Relaxed structures: Sr3Al

In Sr3Al, every Al atom was replaced by Ga or Tl. Each began in the structure of Sr3Al, and the atoms and the lattice relaxed within its symmetry.

Sr3Al (P4/mmm), relaxed in r2SCAN (our DFT code):
{"group": "P4/mmm", "cell": {"a": 4.063, "c": 10.445}, "sites": [["Al", "1b", 0, 0, 0.5], ["Sr", "1a", 0, 0, 0], ["Sr", "2h", 0.5, 0.5, 0.3195]]}

Sr3Al (P4/mmm), relaxed in PBEsol (our DFT code):
{"group": "P4/mmm", "cell": {"a": 4.003, "c": 10.071}, "sites": [["Al", "1b", 0, 0, 0.5], ["Sr", "1a", 0, 0, 0], ["Sr", "2h", 0.5, 0.5, 0.3168]]}

Sr3Al (P4/mmm), relaxed in TM (VASP):
{"group": "P4/mmm", "cell": {"a": 4.008, "c": 10.205}, "sites": [["Al", "1b", 0, 0, 0.5], ["Sr", "1a", 0, 0, 0], ["Sr", "2h", 0.5, 0.5, 0.317]]}

Sr3Al (P4/mmm), relaxed in HSE12s (our DFT code):
{"group": "P4/mmm", "cell": {"a": 4.076, "c": 10.455}, "sites": [["Al", "1b", 0, 0, 0.5], ["Sr", "1a", 0, 0, 0], ["Sr", "2h", 0.5, 0.5, 0.3174]]}

Sr3Al (P4/mmm), relaxed in HSE06 (our DFT code):
{"group": "P4/mmm", "cell": {"a": 4.072, "c": 10.424}, "sites": [["Al", "1b", 0, 0, 0.5], ["Sr", "1a", 0, 0, 0], ["Sr", "2h", 0.5, 0.5, 0.3173]]}

Sr3Al (P4/mmm), relaxed in LDA (SIESTA):
{"group": "P4/mmm", "cell": {"a": 3.956, "c": 9.555}, "sites": [["Al", "1b", 0, 0, 0.5], ["Sr", "1a", 0, 0, 0], ["Sr", "2h", 0.5, 0.5, 0.3111]]}

Sr3Ga (P4/mmm), relaxed in PBEsol (our DFT code):
{"group": "P4/mmm", "cell": {"a": 3.956, "c": 10.062}, "sites": [["Ga", "1b", 0, 0, 0.5], ["Sr", "1a", 0, 0, 0], ["Sr", "2h", 0.5, 0.5, 0.3223]]}

Sr3Ga (P4/mmm), relaxed in TM (VASP):
{"group": "P4/mmm", "cell": {"a": 3.97, "c": 10.182}, "sites": [["Ga", "1b", 0, 0, 0.5], ["Sr", "1a", 0, 0, 0], ["Sr", "2h", 0.5, 0.5, 0.322]]}

Sr3Ga (P4/mmm), relaxed in HSE12s (our DFT code):
{"group": "P4/mmm", "cell": {"a": 4.043, "c": 10.44}, "sites": [["Ga", "1b", 0, 0, 0.5], ["Sr", "1a", 0, 0, 0], ["Sr", "2h", 0.5, 0.5, 0.321]]}

Sr3Ga (P4/mmm), relaxed in HSE06 (our DFT code):
{"group": "P4/mmm", "cell": {"a": 4.037, "c": 10.41}, "sites": [["Ga", "1b", 0, 0, 0.5], ["Sr", "1a", 0, 0, 0], ["Sr", "2h", 0.5, 0.5, 0.3211]]}

Sr3Ga (P4/mmm), relaxed in LDA (SIESTA):
{"group": "P4/mmm", "cell": {"a": 3.884, "c": 9.701}, "sites": [["Ga", "1b", 0, 0, 0.5], ["Sr", "1a", 0, 0, 0], ["Sr", "2h", 0.5, 0.5, 0.3177]]}

Sr3Tl (P4/mmm), relaxed in PBEsol (our DFT code):
{"group": "P4/mmm", "cell": {"a": 4.101, "c": 10.092}, "sites": [["Sr", "1a", 0, 0, 0], ["Sr", "2h", 0.5, 0.5, 0.3125], ["Tl", "1b", 0, 0, 0.5]]}

Sr3Tl (P4/mmm), relaxed in TM (VASP):
{"group": "P4/mmm", "cell": {"a": 4.108, "c": 10.253}, "sites": [["Sr", "1a", 0, 0, 0], ["Sr", "2h", 0.5, 0.5, 0.3109], ["Tl", "1b", 0, 0, 0.5]]}

Sr3Tl (P4/mmm), relaxed in HSE12s (our DFT code):
{"group": "P4/mmm", "cell": {"a": 4.189, "c": 10.379}, "sites": [["Sr", "1a", 0, 0, 0], ["Sr", "2h", 0.5, 0.5, 0.3126], ["Tl", "1b", 0, 0, 0.5]]}

Sr3Tl (P4/mmm), relaxed in HSE06 (our DFT code):
{"group": "P4/mmm", "cell": {"a": 4.186, "c": 10.34}, "sites": [["Sr", "1a", 0, 0, 0], ["Sr", "2h", 0.5, 0.5, 0.3127], ["Tl", "1b", 0, 0, 0.5]]}

Sr3Tl (P4/mmm), relaxed in LDA (SIESTA) (doubtful: it relaxed to a cell whose proportions differ from the given one's by over 8%):
{"group": "P4/mmm", "cell": {"a": 4.09, "c": 9.285}, "sites": [["Sr", "1a", 0, 0, 0], ["Sr", "2h", 0.5, 0.5, 0.3053], ["Tl", "1b", 0, 0, 0.5]]}

Sr3Tl (P4/mmm), held on the lattice of Sr3Al, relaxed in r2SCAN (our DFT code):
{"group": "P4/mmm", "cell": {"a": 4.063, "c": 10.446}, "sites": [["Sr", "1a", 0, 0, 0], ["Sr", "2h", 0.5, 0.5, 0.3139], ["Tl", "1b", 0, 0, 0.5]]}

Sr3Tl (P4/mmm), held on the lattice of Sr3Al, relaxed in PBEsol (our DFT code):
{"group": "P4/mmm", "cell": {"a": 4.003, "c": 10.071}, "sites": [["Sr", "1a", 0, 0, 0], ["Sr", "2h", 0.5, 0.5, 0.3103], ["Tl", "1b", 0, 0, 0.5]]}

Sr3Tl (P4/mmm), held on the lattice of Sr3Al, relaxed in TM (VASP):
{"group": "P4/mmm", "cell": {"a": 4.008, "c": 10.205}, "sites": [["Sr", "1a", 0, 0, 0], ["Sr", "2h", 0.5, 0.5, 0.3087], ["Tl", "1b", 0, 0, 0.5]]}

Sr3Tl (P4/mmm), held on the lattice of Sr3Al, relaxed in HSE12s (our DFT code):
{"group": "P4/mmm", "cell": {"a": 4.076, "c": 10.455}, "sites": [["Sr", "1a", 0, 0, 0], ["Sr", "2h", 0.5, 0.5, 0.3123], ["Tl", "1b", 0, 0, 0.5]]}

Sr3Tl (P4/mmm), held on the lattice of Sr3Al, relaxed in HSE06 (our DFT code):
{"group": "P4/mmm", "cell": {"a": 4.072, "c": 10.424}, "sites": [["Sr", "1a", 0, 0, 0], ["Sr", "2h", 0.5, 0.5, 0.3124], ["Tl", "1b", 0, 0, 0.5]]}

Sr3Tl (P4/mmm), held on the lattice of Sr3Al, relaxed in LDA (SIESTA):
{"group": "P4/mmm", "cell": {"a": 3.953, "c": 9.574}, "sites": [["Sr", "1a", 0, 0, 0], ["Sr", "2h", 0.5, 0.5, 0.3048], ["Tl", "1b", 0, 0, 0.5]]}
